Relaxed structures from a DFT study of interstitial Cu in MgAl2O4 (Fd-3m)

They can include metastable forms and reference structures, such as a clean host or a free molecule. Learned potentials proposed many of the starting structures, and made any amorphous part.

A periodic cell (Al24CuMg12O48, charge +1), relaxed in r2SCAN:
85
Lattice="-8.0847 -4.0424 4.0424 -4.0424 4.0424 8.0847 -4.0424 8.0847 -4.0424" pbc="T T T"
Al -2.029 4.057 -2.027
Al -4.076 6.005 -2.041
O -5.943 6.186 -1.929
O -4.162 6.182 -0.122
O -5.947 7.98 -0.135
Al -2.064 2.044 -0.032
O -10.021 3.936 0.018
Al -8.047 4.034 -0.023
Al -6.055 6.05 -0.004
O -3.935 1.902 0.111
O -6.164 4.136 0.107
O -7.952 5.939 0.098
Mg -11.274 5.227 0.869
Mg -7.092 1.043 1.036
Mg -7.078 9.071 1.02
O -3.915 0.105 1.909
O -10.265 1.882 1.862
O -2.108 1.902 1.892
O -7.985 4.148 1.898
O -6.164 5.933 1.908
Al -2.021 0.004 1.999
Al -4.027 2.019 2.018
Al -6.052 4.014 2.032
Al -8.053 6.056 2.014
Al -10.106 8.044 2.008
O -8.213 -0.103 2.095
O -5.923 2.116 2.142
Mg -9.919 3.733 2.137
O -12.123 3.935 2.107
O -4.135 3.929 2.131
O -10.005 6.035 2.123
O -8.209 7.927 2.12
Mg -5.022 -1.031 3.008
Mg -5.055 7.05 3.037
O -8.28 -1.855 3.845
O -10.019 -0.092 3.916
O -4.122 2.117 3.935
Cu -8.645 3.337 3.942
O -5.94 3.91 3.946
O -8.216 6.149 3.928
O -10.019 7.94 3.916
Al -8.097 -0.009 4.008
Al -4.034 4.034 4.04
Al -8.098 8.055 4.034
Al -5.999 1.962 4.054
Al -12.173 4.044 4.069
O -10.281 4.212 4.123
Al -10.135 6.091 4.073
O -6.197 8.166 4.124
O -8.003 9.96 4.126
O -6.138 0.021 4.167
O -7.83 1.768 4.205
O -12.049 5.956 4.177
Mg -11.105 1.034 5.043
Mg -7.052 5.065 5.059
Mg -11.113 9.078 5.058
O -8.005 8.169 5.937
O -7.964 0.035 5.967
O -6.14 1.858 5.98
O -12.031 4.139 5.962
O -3.939 4.159 5.967
O -10.233 5.944 5.969
Al -8.05 1.948 6.12
Al -10.13 4.041 6.128
Al -12.148 6.06 6.074
O -5.982 6.198 6.145
O -9.98 2.13 6.193
O -8.184 3.921 6.194
O -14.066 6.188 6.186
O -12.266 7.982 6.19
Mg -9.126 -1.017 7.093
Mg -5.059 3.023 7.066
Mg -9.091 7.053 7.08
O -8.191 2.119 7.998
O -10 3.929 8.004
O -12.259 6.174 7.963
Al -10.106 2.013 8.103
Al -8.08 4.036 8.101
Al -14.176 5.998 8.05
O -10.219 0.109 8.212
O -12.016 1.901 8.188
O -6.157 4.157 8.188
O -10.23 1.902 10.017
Al -10.129 0.008 10.111
Al -12.157 2.042 10.062

A periodic cell (Al52CuMg26O104, charge +3, atomic moments summing to 1.9 μB), relaxed in r2SCAN:
183
Lattice="12.1271 4.0424 0 4.0424 0 12.1271 0 -12.1271 4.0424" pbc="T T T"
Al 6.054 2.017 0.015
Mg 9.083 0.998 0.998
O 1.898 -2.13 1.895
O 10.005 -2.129 1.914
O 4.141 0.1 1.93
O 12.228 0.109 1.895
Al 1.994 -4.011 1.998
Al 8.093 -2.018 2.03
Al 6.059 -0.007 2.03
Al 12.12 2.025 1.992
O 6.185 -1.916 2.141
O 7.978 -0.109 2.139
O 10.198 2.134 2.093
O 3.892 -4.125 2.152
Mg 3.005 -1.031 3.043
Mg 11.136 -1 3.042
Mg 7.077 -5.047 3.051
O 3.928 -5.952 3.932
O 12.034 -5.942 3.928
O 10.234 -4.146 3.937
O 11.988 2.163 3.858
O 6.163 -8.203 3.95
Al 8.079 -8.081 4.043
Al 2.034 -6.085 4.005
Al 10.109 -6.062 4.032
O 2.156 -4.168 4.04
Al 4.08 -4.034 4.01
Al 12.129 -4.049 4.026
Al 6.075 -2.016 4.044
O 7.981 -1.907 3.952
O 6.185 -0.106 3.951
Al 8.084 -0.001 4.04
Al 10.086 2.037 3.971
O 9.989 -7.972 4.126
O 8.199 -6.173 4.145
O 4.173 -2.111 4.15
O 4.14 -10.224 4.171
O 1.934 -7.961 4.186
O 5.947 -3.936 4.185
O 12.252 -2.142 4.161
O 1.895 0.117 4.169
O 10.003 0.112 4.164
O 8.225 1.918 4.184
Mg 1.02 -11.123 5.028
Mg 9.104 -3.039 5.048
Mg 5.04 -7.062 5.075
Mg 5.06 1.019 5.053
Mg 12.366 1.774 5.638
O 8.198 -7.974 5.942
O 10.004 -6.173 5.935
O 4.055 -3.899 5.926
O 5.949 -10.223 5.977
Al 2.039 -8.157 6.046
Al 10.097 -8.078 6.03
O 1.921 -6.038 5.967
Cu 2.11 -4.04 5.982
O 12.279 -3.921 5.972
O 5.951 -2.153 5.972
Al 12.101 -2.053 6.03
Al 4.091 -1.99 6.047
Al 10.059 -0.02 6.049
O 8.213 0.129 5.973
O 10.167 1.896 5.952
Al 4.05 -10.131 6.075
O 12.011 -8.175 6.138
Al 8.095 -6.064 6.053
Al 6.091 -4.065 6.084
O 2.109 -10.002 6.212
O 3.924 -8.21 6.191
O 6.184 -5.949 6.173
O 7.993 -4.148 6.174
O 2.121 -2.04 6.166
O 10.253 -1.898 6.176
O 3.901 -0.117 6.151
O 12.149 -0.103 6.17
Mg 7.103 -9.106 7.066
Mg 11.112 -5.07 7.059
Mg 7.08 -1.017 7.082
Mg 2.445 -5.823 7.849
O 10.204 -8.18 7.949
O 3.896 -9.984 8.006
Al 12.104 -8.059 8.01
O 2.13 -8.045 7.971
O 7.988 -5.948 7.966
O 6.186 -4.155 7.969
O 3.926 -1.898 7.958
O 12.123 -1.91 7.967
O 10.249 -0.122 7.951
Al 2.006 -10.109 8.099
Al 4.117 -8.115 8.104
Al 6.091 -6.069 8.082
Al 8.098 -4.047 8.078
Al 10.108 -2.043 8.101
Al 4.056 0.007 8.089
Al 12.097 0.001 8.117
O 14.044 0.102 8.065
O 12.243 1.91 8.095
Al 14.182 2.051 8.115
O 5.997 -8.002 8.206
O 4.228 -6.212 8.222
O 12.223 -6.175 8.231
O 10.033 -3.933 8.201
O 8.223 -2.131 8.183
O 5.952 0.106 8.181
Mg 9.075 -7.081 9.084
Mg 5.045 -3.049 9.069
Mg 9.087 0.993 9.101
Mg 12.978 -3.157 9.223
O 12.239 -8.126 9.994
O 4.174 -7.993 10.008
O 5.993 -6.185 10.012
O 13.997 -6.16 10.01
O 8.203 -3.93 9.987
O 10.026 -2.133 9.99
O 14.261 -1.903 10.044
O 4.144 0.105 9.982
O 12.258 0.117 9.967
O 14.035 1.894 9.964
Al 2.038 -12.06 10.097
Al 8.08 -10.097 10.122
Al 6.088 -8.094 10.118
Al 4.115 -6.083 10.125
Al 12.076 -6.097 10.146
Al 10.072 -4.064 10.134
Al 8.083 -2.02 10.103
Al 6.065 -0.012 10.098
Al 12.105 2.039 10.116
O 6.185 -10.002 10.221
O 8.005 -8.211 10.24
O 10.188 -5.999 10.249
O 3.921 -4.161 10.204
O 6.17 -1.921 10.193
O 7.979 -0.121 10.213
Al 14.162 0.014 10.152
O 10.213 2.127 10.204
O 11.948 -4.227 10.289
Mg 3.041 -9.093 11.13
Mg 7.086 -5.036 11.118
Mg 11.111 -0.999 11.133
Mg 15.161 3.037 11.114
Mg 10.986 -8.971 11.277
O 7.998 -9.997 12.017
O 6.171 -8.203 12.026
O 14.24 -8.208 11.979
O 3.905 -5.966 11.989
O 11.988 -6.001 12.044
O 10.188 -4.162 12.05
O 7.971 -1.918 12.008
O 6.172 -0.119 12.005
O 14.241 -0.14 11.997
O 12.014 2.122 12.004
Al 6.068 -10.113 12.131
Al 4.046 -4.043 12.119
Al 6.057 -2.025 12.103
Al 14.142 -2.038 12.143
Al 8.08 -0.011 12.132
O 4.15 -10.229 12.226
Al 8.048 -8.069 12.165
Al 10.064 -6.044 12.177
Al 12.103 -4.065 12.171
O 5.942 -3.937 12.225
O 14.027 -3.929 12.22
O 4.138 -2.141 12.218
O 12.246 -2.138 12.22
O 9.993 0.112 12.247
O 9.921 -7.92 12.326
O 8.157 -6.153 12.274
Mg 5.053 -7.062 13.128
Mg 13.149 -7.073 13.161
Mg 9.079 -3.014 13.154
O 5.953 -10.227 14.033
O 12.242 -3.931 14.05
Al 4.048 -10.106 14.142
O 8.154 -7.96 14.074
O 9.968 -6.148 14.082
O 12.005 -8.204 14.245
Al 10.068 -8.063 14.202
Al 8.069 -6.053 14.166
Al 14.158 -4.038 14.153
O 3.948 -8.187 14.254
O 6.141 -5.912 14.276
O 14.27 -5.942 14.252
Mg 7.066 -9.117 15.166

A periodic cell (Al24CuMg12O48, charge -1), relaxed in r2SCAN:
85
Lattice="-8.0847 -4.0424 4.0424 -4.0424 4.0424 8.0847 -4.0424 8.0847 -4.0424" pbc="T T T"
Cu -5.203 6.994 -3.155
Al -3.93 5.917 -1.654
O -5.731 5.407 -1.527
Al -2.089 2.096 -0.12
O -10.024 3.978 -0.105
O -5.983 7.939 -0.044
O -4.04 2.068 0.1
Al -8.126 4.062 0.064
Al -6.061 5.956 0.147
O -7.987 5.963 0.152
O -4.112 6.165 0.162
O -6.274 4.039 0.365
Mg -7.066 1.1 0.997
Mg -11.189 5.036 1.044
Mg -7.099 9.118 1.096
O -4.092 0.243 1.9
O -10.198 1.896 1.904
O -2.21 1.984 1.89
Al -4.16 2.123 1.986
O -8.084 4.193 2.013
O -6.234 5.956 2.014
O -8.136 -0.052 2.125
Al -8.151 6.075 2.072
O -8.246 7.958 2.117
Al -2.298 0.187 2.244
O -6.028 2.165 2.23
O -4.22 3.97 2.21
Al -6.174 4.055 2.173
O -10.058 6.19 2.159
O -11.909 3.815 2.355
Mg -5.049 7.085 3.042
Mg -5.076 -0.994 3.065
Mg -9.193 3.067 3.096
O -8.228 -1.887 3.923
O -10.005 -0.071 3.901
O -10.026 8.001 3.946
O -7.969 10.009 3.888
Al -8.108 0.016 4.039
O -4.17 2.148 3.98
O -8.222 6.211 3.967
Al -8.093 8.123 4.025
Al -6.111 2.005 4.072
O -5.981 3.945 4.053
Al -12.101 4.053 4.137
Al -4.033 4.082 4.061
Al -10.128 6.104 4.088
O -6.156 8.269 4.065
O -6.211 0.101 4.172
O -8.032 1.913 4.154
O -12.05 5.972 4.176
O -10.218 4.213 4.254
Mg -11.058 9.234 5.108
Mg -11.069 0.926 5.178
Mg -7.111 5.109 5.174
O -8.035 0.116 5.95
O -6.256 1.873 5.925
O -3.875 4.23 5.918
O -7.827 8.156 5.91
O -12.045 4.219 6.011
O -10.255 6.037 5.995
O -5.871 6.315 6.026
Al -6.12 -0.004 6.09
Al -8.15 2.044 6.063
O -8.327 3.935 6.097
Al -10.151 4.094 6.099
Al -12.139 6.136 6.085
O -14.024 6.246 6.135
O -10.037 2.145 6.206
O -12.242 8.043 6.197
Mg -5.143 3.134 6.748
Mg -9.217 7.334 7.034
Mg -9.105 -0.998 7.094
O -6.376 4.417 7.544
O -8.227 2.18 7.969
O -10.024 3.986 7.978
Al -8.114 4.121 7.997
Al -14.189 6.116 8.048
O -12.288 6.22 7.992
Al -10.1 2.066 8.089
O -10.207 0.147 8.179
O -11.99 1.953 8.183
O -10.198 1.96 9.992
Al -14.062 4.079 10.005
Al -10.079 0.058 10.1
Al -12.099 2.08 10.091

A periodic cell (Al52CuMg26O104, charge +2, atomic moments summing to 1 μB), relaxed in r2SCAN:
183
Lattice="12.1271 4.0424 0 4.0424 0 12.1271 0 -12.1271 4.0424" pbc="T T T"
Mg 9.093 1.017 1.012
O 1.923 -2.129 1.906
O 10.012 -2.13 1.913
O 4.151 0.118 1.902
O 12.258 0.114 1.919
Al 2.033 -4.035 2.018
Al 8.099 -2.009 2.015
Al 6.074 0.007 2.006
Al 12.137 2.022 2.012
O 3.943 -4.153 2.124
O 6.19 -1.895 2.117
O 7.982 -0.097 2.125
O 10.223 2.125 2.124
Mg 7.082 -5.059 3
Mg 3.037 -1.006 3.014
Mg 11.124 -1.001 3.022
O 6.168 -8.213 3.917
O 12.021 -5.957 3.942
O 10.224 -4.16 3.942
O 7.992 -1.889 3.919
O 6.184 -0.088 3.916
O 12.014 2.136 3.919
Al 8.077 -8.104 4.02
Al 10.09 -6.091 4.002
Al 2.041 -6.046 4.032
O 3.938 -5.943 3.954
O 2.153 -4.148 3.952
Al 12.12 -4.053 4.026
Al 4.085 -4.009 3.993
Al 6.092 -1.994 4.016
Al 8.091 0.014 4.032
Al 10.105 2.024 4.035
O 4.143 -10.21 4.147
O 9.986 -8.005 4.118
O 8.174 -6.193 4.124
O 6 -3.909 4.115
O 4.184 -2.097 4.116
O 1.901 0.098 4.143
O 10.007 0.116 4.149
O 8.2 1.922 4.149
O 1.911 -7.958 4.172
O 12.257 -2.128 4.165
Mg 1.026 -11.142 5.032
Mg 5.062 -7.097 5.04
Mg 9.096 -3.017 5.03
Mg 5.061 1.014 5.043
Mg 13.135 1.031 5.03
O 5.94 -10.206 5.949
O 8.168 -7.998 5.932
O 9.938 -6.24 5.886
O 4.248 -3.847 5.865
O 6.002 -2.099 5.929
Al 2.022 -8.11 6.028
Al 10.087 -8.125 6.031
Al 8.062 -6.094 6.028
Al 6.114 -4.005 6.017
O 12.232 -3.928 6.003
Al 4.088 -1.976 6.024
Al 12.1 -1.981 6.015
Al 10.098 0.023 6.047
O 8.204 0.122 5.952
O 9.999 1.922 5.952
Al 4.042 -10.117 6.052
O 1.915 -6.167 6.057
Al 2.027 -0.017 6.059
O 2.115 -9.991 6.188
O 3.903 -8.183 6.204
O 12.012 -8.188 6.162
O 6.156 -5.939 6.166
O 8.009 -4.161 6.174
O 2.157 -1.934 6.163
O 10.221 -1.904 6.177
O 3.936 -0.102 6.157
O 12.018 -0.092 6.165
Mg 11.05 -5.208 6.916
Mg 3.183 -4.905 6.871
Mg 7.07 -9.104 7.072
Mg 7.098 -0.998 7.074
O 3.947 -1.924 7.948
O 12.06 -1.894 7.944
O 3.903 -9.973 7.989
O 2.024 -8.158 8.009
O 10.212 -8.191 7.954
O 7.99 -5.945 7.957
O 6.16 -4.151 7.95
O 10.226 -0.105 7.977
Al 2.017 -10.154 8.094
Al 4.082 -8.102 8.096
Al 12.114 -8.105 8.07
Al 6.071 -6.046 8.065
Al 8.056 -4.055 8.072
Al 10.094 -1.984 8.084
Al 4.051 0.009 8.073
Al 12.114 0.048 8.073
Al 14.181 2.024 8.066
O 5.941 -7.937 8.171
O 4 -6.161 8.181
O 12.217 -6.161 8.183
O 10.193 -3.936 8.206
O 8.227 -2.172 8.172
O 14.068 -0.025 8.176
O 5.958 0.111 8.18
O 12.281 1.899 8.17
Mg 13.988 -2.155 8.42
Cu 12.259 -3.836 8.467
Mg 9.094 -7.087 9.089
Mg 5.062 -3.02 9.094
Mg 9.084 1.026 9.086
O 4.158 -7.953 9.98
O 12.235 -7.999 9.986
O 14.023 -6.193 9.988
O 5.942 -6.149 9.955
O 8.215 -3.959 9.956
O 10.008 -2.15 9.983
O 4.159 0.103 9.981
O 12.262 0.114 9.974
O 14.066 1.892 9.96
Al 8.083 -10.095 10.098
Al 6.07 -8.08 10.106
Al 8.095 -2.021 10.105
Al 6.071 -0.002 10.091
Al 12.132 2.021 10.098
O 6.169 -9.981 10.195
O 7.965 -8.182 10.205
Al 12.112 -6.132 10.159
Al 4.075 -6.041 10.169
O 10.2 -5.98 10.233
O 3.958 -4.134 10.231
Al 10.08 -4.068 10.171
O 6.197 -1.92 10.199
O 7.985 -0.12 10.195
Al 14.173 0.033 10.17
O 10.223 2.122 10.196
O 11.997 -4.234 10.264
O 14.292 -1.878 10.255
Mg 3.016 -9.082 11.092
Mg 11.115 -9.102 11.124
Mg 7.078 -5.056 11.112
Mg 11.144 -1.022 11.101
Mg 15.175 3.02 11.102
O 7.966 -9.989 12.003
O 6.168 -8.182 12.004
O 14.268 -8.206 12.004
O 12.014 -5.976 12.043
O 3.957 -5.946 12.039
O 10.219 -4.161 12.035
O 7.99 -1.921 12.002
O 6.191 -0.12 11.999
O 14.276 -0.095 12.041
O 12.02 2.117 11.998
Al 6.057 -10.1 12.113
Al 8.079 -8.083 12.123
Al 10.1 -6.081 12.145
Al 4.062 -4.034 12.147
Al 6.079 -2.026 12.119
Al 14.153 -2.025 12.133
Al 8.097 -0.004 12.113
Al 10.107 2.011 12.111
O 4.149 -10.21 12.22
O 9.989 -7.986 12.236
O 8.19 -6.173 12.235
Al 12.153 -4.045 12.153
O 5.971 -3.933 12.235
O 14.053 -3.933 12.245
O 4.168 -2.129 12.234
O 12.25 -2.134 12.238
O 10.002 0.109 12.22
Mg 13.156 -7.09 13.142
Mg 9.107 -3.018 13.145
Mg 5.066 -7.077 13.15
O 5.953 -10.216 14.028
O 8.184 -7.976 14.035
O 9.988 -6.186 14.04
O 12.253 -3.929 14.041
Al 4.049 -10.111 14.135
Al 10.1 -8.097 14.14
Al 8.088 -6.069 14.145
Al 14.159 -4.039 14.147
O 12.019 -8.212 14.239
O 3.945 -8.196 14.268
O 14.27 -5.956 14.251
O 6.181 -5.948 14.271
Mg 7.067 -9.096 15.148

A periodic cell (Al24CuMg12O48, charge +1), relaxed in r2SCAN:
85
Lattice="-8.0847 -4.0424 4.0424 -4.0424 4.0424 8.0847 -4.0424 8.0847 -4.0424" pbc="T T T"
Al -4.068 6.078 -2.085
O -5.987 6.176 -1.968
O -4.234 6.237 -0.215
O -9.961 3.898 -0.131
O -5.974 7.992 -0.148
Al -2.045 2.002 -0.043
Al -8.063 4.026 -0.005
Al -6.104 6.082 -0.047
O -3.95 1.898 0.092
O -6.143 4.164 0.103
O -7.974 5.941 0.106
Mg -11.059 5.02 0.924
Mg -7.059 0.998 1.015
Mg -7.058 9.122 0.988
O -3.946 0.113 1.896
O -10.226 1.911 1.915
O -2.164 1.937 1.855
O -7.958 4.148 1.902
O -6.149 5.956 1.888
Al -2.041 -0.016 1.996
Al -4.074 1.998 2.003
Al -6.06 4.062 2.006
Al -8.066 6.054 2.014
Al -10.08 8.07 2.017
O -8.212 -0.098 2.14
O -5.938 2.161 2.11
O -12.245 3.957 2.073
O -4.019 3.954 2.124
O -9.985 6.148 2.124
O -8.176 7.962 2.116
Mg -5.036 -1.016 3.038
Mg -9.075 3.025 3.007
Mg -5.066 7.064 3.05
O -8.203 -1.903 3.925
O -4.161 2.147 3.916
O -5.938 3.946 3.912
O -8.173 6.158 3.928
O -9.972 7.949 3.922
O -10.009 -0.091 4.025
Al -8.054 0.014 4.008
Al -6.054 2.02 4.038
Al -8.074 8.076 4.03
O -6.161 0.107 4.144
O -7.956 1.918 4.142
Al -12.137 4.039 4.053
Al -4.067 4.052 4.105
Al -10.057 6.031 4.079
O -7.965 9.985 4.131
O -10.2 4.085 4.167
O -6.173 8.189 4.159
O -11.915 5.88 4.282
Mg -11.262 1.16 4.873
Mg -11.139 9.043 5.015
Mg -7.072 5.04 5.059
O -7.984 0.114 5.92
O -6.165 1.901 5.953
O -11.994 4.079 5.971
O -3.942 4.151 5.984
O -10.173 5.904 5.99
O -7.974 8.203 5.959
Al -8.049 2.032 6.059
Al -10.108 4.015 6.065
Al -12.106 6.039 6.098
Al -14.126 8.052 6.058
Al -6.073 8.099 6.055
O -10.005 1.972 6.174
O -8.209 3.897 6.159
O -14.018 6.148 6.182
O -5.97 6.195 6.18
O -12.215 7.952 6.189
Mg -9.936 -0.154 6.383
Cu -8.413 -1.793 6.617
Mg -5.056 3.019 7.083
Mg -9.095 7.073 7.063
O -8.203 2.122 7.968
O -10.006 3.896 7.966
O -12.215 6.151 7.99
Al -8.093 4.027 8.073
Al -14.134 6.046 8.075
O -10.247 0.132 8.236
O -12.032 1.921 8.226
Al -10.115 2.034 8.15
O -6.191 4.154 8.174
O -10.214 1.91 10.026
Al -12.128 2.02 10.118

A periodic cell (Al24CuMg12O48, charge +3, net moment 2 μB), relaxed in HSE06:
85
Lattice="-8.0847 -4.0424 4.0424 -4.0424 4.0424 8.0847 -4.0424 8.0847 -4.0424" pbc="T T T"
Al -4.008 5.979 -2.078
O -5.891 6.199 -1.976
Al -6.057 8.067 -2.012
O -9.84 3.822 -0.164
O -4.146 6.258 -0.249
O -5.917 7.974 -0.136
Al -2.019 2.02 0.002
Al -7.973 3.999 -0.012
Al -6.038 6.079 -0.041
O -6.078 4.17 0.121
O -7.927 5.936 0.12
O -3.887 1.931 0.181
Mg -10.902 4.911 0.784
Mg -7.011 9.103 0.995
Mg -7.022 0.993 1.057
O -10.183 1.903 1.923
O -7.916 4.164 1.909
O -6.057 5.952 1.891
Al -10.062 -0.002 2.039
O -3.885 0.156 1.954
O -1.991 1.975 1.971
Al -6.006 4.06 2.036
Al -7.929 6.05 2.01
Al -10.021 8.113 2.047
Al -4.063 2.021 2.076
O -12.194 4.185 2.114
O -10.169 6.167 2.138
O -8.152 7.922 2.107
O -8.162 -0.118 2.205
O -5.917 2.169 2.162
O -3.967 3.949 2.168
Cu -12.185 6.178 2.258
Mg -9.03 3.029 3.036
Mg -4.994 -0.982 3.079
Mg -4.986 7.082 3.056
O -5.9 3.959 3.948
O -8.15 6.137 3.883
O -9.914 7.949 3.927
Al -8.029 0.044 4.049
O -4.13 2.157 3.971
Al -8.024 8.059 4.034
O -8.161 -1.89 4.122
O -9.964 -0.093 4.066
Al -6.026 2.043 4.083
Al -12.088 4.042 4.064
O -11.942 5.935 4.108
Al -10.012 6.038 4.088
O -6.145 0.127 4.2
O -7.939 1.912 4.223
O -10.167 4.118 4.171
Al -4.032 4.065 4.154
O -6.127 8.164 4.176
O -7.906 9.988 4.152
Mg -11.227 1.164 4.898
Mg -11.079 9.061 5.015
Mg -7.027 5.07 5.078
O -11.964 4.133 5.934
O -10.176 5.937 5.947
O -7.978 0.02 6.021
O -6.162 1.902 6.006
O -3.89 4.17 6.049
O -7.921 8.153 5.964
Al -8.031 2.094 6.115
Al -10.073 4.041 6.078
Al -12.078 6.061 6.09
Al -14.055 8.041 6.056
O -9.964 1.996 6.208
O -8.176 3.951 6.198
O -13.959 6.127 6.168
O -5.896 6.184 6.242
O -12.143 7.946 6.172
Mg -9.915 -0.136 6.458
Mg -5.031 3.028 7.122
Mg -9.061 7.043 7.086
O -8.168 2.155 8.006
O -9.966 3.925 7.986
O -12.142 6.125 7.983
Al -8.056 4.057 8.118
Al -14.055 6.003 8.07
Al -10.075 2.06 8.196
O -6.146 4.184 8.231
O -10.208 0.154 8.281
O -11.986 1.935 8.263
O -10.183 1.921 10.093
Al -12.078 2.022 10.133

A periodic cell (Al24CuMg12O48, charge +2, net moment 1 μB), relaxed in HSE06:
85
Lattice="-8.0847 -4.0424 4.0424 -4.0424 4.0424 8.0847 -4.0424 8.0847 -4.0424" pbc="T T T"
Al -4.005 6.046 -2.073
O -5.898 6.209 -1.97
O -9.861 3.855 -0.151
O -4.158 6.27 -0.231
O -5.921 7.994 -0.138
Al -2.038 2.011 -0.002
Al -7.978 4.013 -0.011
Al -6.047 6.091 -0.032
O -3.925 1.907 0.129
O -6.077 4.176 0.117
O -7.919 5.941 0.11
Mg -10.887 4.97 0.858
Mg -7.022 0.994 1.045
Mg -7.007 9.122 0.997
O -3.915 0.127 1.929
O -10.173 1.924 1.932
O -2.133 1.962 1.918
O -7.903 4.153 1.908
O -6.084 5.958 1.896
Al -10.064 0.015 2.042
Al -2.028 -0.002 2.022
Al -4.055 2.008 2.044
Al -6.01 4.066 2.032
Al -7.997 6.058 2.02
Al -9.995 8.085 2.048
O -12.201 4.156 2.12
O -9.939 6.15 2.124
O -8.114 7.967 2.131
O -8.163 -0.111 2.201
O -5.914 2.162 2.154
O -3.994 3.962 2.157
Cu -12.259 6.195 2.352
Mg -9.01 3.028 3.043
Mg -4.997 -1 3.069
Mg -5.004 7.079 3.059
O -5.907 3.948 3.949
O -8.112 6.16 3.932
O -9.905 7.953 3.936
O -4.134 2.152 3.959
Al -8.008 8.075 4.045
O -8.164 -1.904 4.069
O -9.971 -0.093 4.068
Al -8.023 0.015 4.056
Al -6.021 2.029 4.077
Al -12.082 4.058 4.068
Al -4.041 4.06 4.144
Al -9.986 6.036 4.082
O -6.135 0.111 4.197
O -7.931 1.891 4.216
O -10.15 4.107 4.177
O -11.893 5.936 4.165
O -6.112 8.189 4.186
O -7.9 10.005 4.158
Mg -11.237 1.167 4.896
Mg -11.073 9.064 5.02
Mg -7.025 5.055 5.093
O -11.958 4.12 5.947
O -7.965 0.016 6.022
O -6.15 1.888 6
O -3.899 4.158 6.032
O -10.15 5.923 5.962
O -7.917 8.195 5.975
Al -8.026 2.047 6.112
Al -10.067 4.03 6.078
Al -12.06 6.065 6.073
Al -14.063 8.047 6.059
O -9.97 1.976 6.202
O -8.175 3.912 6.19
O -13.954 6.143 6.173
O -5.91 6.195 6.236
O -12.146 7.958 6.176
Mg -9.931 -0.161 6.432
Mg -5.027 3.022 7.119
Mg -9.061 7.066 7.069
O -8.175 2.134 8
O -9.976 3.904 7.98
O -12.143 6.141 7.98
Al -8.067 4.04 8.105
Al -14.055 6.028 8.077
Al -10.085 2.043 8.182
O -6.159 4.171 8.211
O -10.215 0.139 8.265
O -11.997 1.928 8.264
O -10.186 1.912 10.076
Al -12.086 2.016 10.154

A periodic cell (Al24CuMg12O48, charge +1), relaxed in HSE06:
85
Lattice="-8.0847 -4.0424 4.0424 -4.0424 4.0424 8.0847 -4.0424 8.0847 -4.0424" pbc="T T T"
Al -6.053 8.051 -2.057
Al -4.055 6.051 -2.013
O -5.973 6.169 -1.902
O -10.013 3.931 -0.096
O -4.182 6.173 -0.101
O -5.965 7.992 -0.135
Al -1.998 2.019 -0.024
Al -8.105 4.04 0.022
Al -6.093 6.055 0.008
O -3.903 1.915 0.099
O -6.197 4.152 0.11
O -8.013 5.959 0.117
Mg -6.224 9.931 0.321
Cu -7.874 8.404 0.557
Mg -7.075 1.006 0.998
Mg -11.132 5.037 1.013
O -3.929 0.106 1.874
O -10.234 1.897 1.928
O -7.994 4.152 1.92
O -6.205 5.943 1.912
O -2.114 1.913 1.983
Al -4.062 2.039 1.967
Al -6.076 4.045 2.006
Al -10.104 8.089 2.049
O -8.183 -0.126 2.105
O -5.949 2.135 2.104
O -12.243 3.918 2.133
O -4.161 3.943 2.097
Al -8.12 6.027 2.075
O -10.065 6.16 2.166
O -8.265 7.881 2.28
Mg -5.086 -1.068 2.938
Mg -9.124 3.041 3.026
Mg -5.094 7.091 3.01
O -8.179 -1.907 3.922
O -9.972 -0.119 3.936
O -4.123 2.154 3.871
O -5.946 3.933 3.916
Al -8.056 0.017 3.979
Al -6.068 2.033 4.012
Al -12.127 4.009 4.041
Al -4.065 4.072 4.004
O -8.237 6.132 3.987
O -10.067 7.954 3.964
O -6.139 0.111 4.1
O -7.96 1.934 4.107
Al -10.127 6.065 4.06
Al -8.104 8.063 4.094
O -10.259 4.167 4.151
O -12.177 5.962 4.156
O -6.189 8.18 4.179
O -7.995 9.978 4.18
Mg -11.121 1.012 5.025
Mg -7.064 5.044 5.055
Mg -11.14 9.1 5.073
O -7.904 0.186 5.855
O -6.151 1.924 5.921
O -3.926 4.157 5.921
Al -8.06 2.062 6.017
O -12.027 4.153 5.952
O -10.256 5.958 5.952
O -7.985 8.185 5.981
O -9.982 2.119 6.149
Al -10.123 4.042 6.06
Al -12.122 6.068 6.127
Al -14.15 8.092 6.105
Al -6.066 8.079 6.063
O -8.202 3.939 6.162
O -14.027 6.195 6.215
O -5.941 6.168 6.164
O -12.248 7.985 6.203
Mg -8.948 -0.879 6.883
Mg -5.014 3.01 7.051
Mg -9.115 7.067 7.078
O -8.196 2.115 7.943
Al -10.099 2.017 8.042
O -9.99 3.927 7.958
O -12.252 6.174 7.999
O -11.997 1.898 8.146
Al -8.077 4.037 8.059
Al -14.177 6.042 8.093
O -10.199 -0.03 8.162
O -6.153 4.158 8.185
O -10.223 1.872 9.927
Al -12.136 2.014 10.076
